Relaxed structures: MgCd3SeTe3

In MgCd3SeTe3, every Mg atom was replaced by Be or Hg. Each began in the structure of MgCd3SeTe3, and the atoms and the lattice relaxed within its symmetry.

MgCd3SeTe3 (P3m1), relaxed in r2SCAN (our DFT code):
{"group": "P3m1", "cell": {"a": 4.547, "c": 14.854}, "sites": [["Cd", "1a", 0, 0, 0.2615], ["Cd", "1c", "2/3", "1/3", 0.0026], ["Cd", "1c", "2/3", "1/3", 0.4909], ["Mg", "1a", 0, 0, 0.7447], ["Se", "1a", 0, 0, 0.4407], ["Te", "1a", 0, 0, 0.9336], ["Te", "1c", "2/3", "1/3", 0.1934], ["Te", "1c", "2/3", "1/3", 0.6826]]}

MgCd3SeTe3 (P3m1), relaxed in LDA (CP2K):
{"group": "P3m1", "cell": {"a": 4.481, "c": 14.675}, "sites": [["Cd", "1a", 0, 0, 0.2613], ["Cd", "1c", "2/3", "1/3", 0.0037], ["Cd", "1c", "2/3", "1/3", 0.4896], ["Mg", "1a", 0, 0, 0.7457], ["Se", "1a", 0, 0, 0.4399], ["Te", "1a", 0, 0, 0.9353], ["Te", "1c", "2/3", "1/3", 0.1936], ["Te", "1c", "2/3", "1/3", 0.6809]]}

HgCd3SeTe3 (P3m1), relaxed in LDA (CP2K):
{"group": "P3m1", "cell": {"a": 4.491, "c": 14.718}, "sites": [["Cd", "1a", 0, 0, 0.2615], ["Cd", "1c", "2/3", "1/3", 0.0044], ["Cd", "1c", "2/3", "1/3", 0.4876], ["Hg", "1a", 0, 0, 0.7472], ["Se", "1a", 0, 0, 0.4396], ["Te", "1a", 0, 0, 0.937], ["Te", "1c", "2/3", "1/3", 0.194], ["Te", "1c", "2/3", "1/3", 0.6786]]}
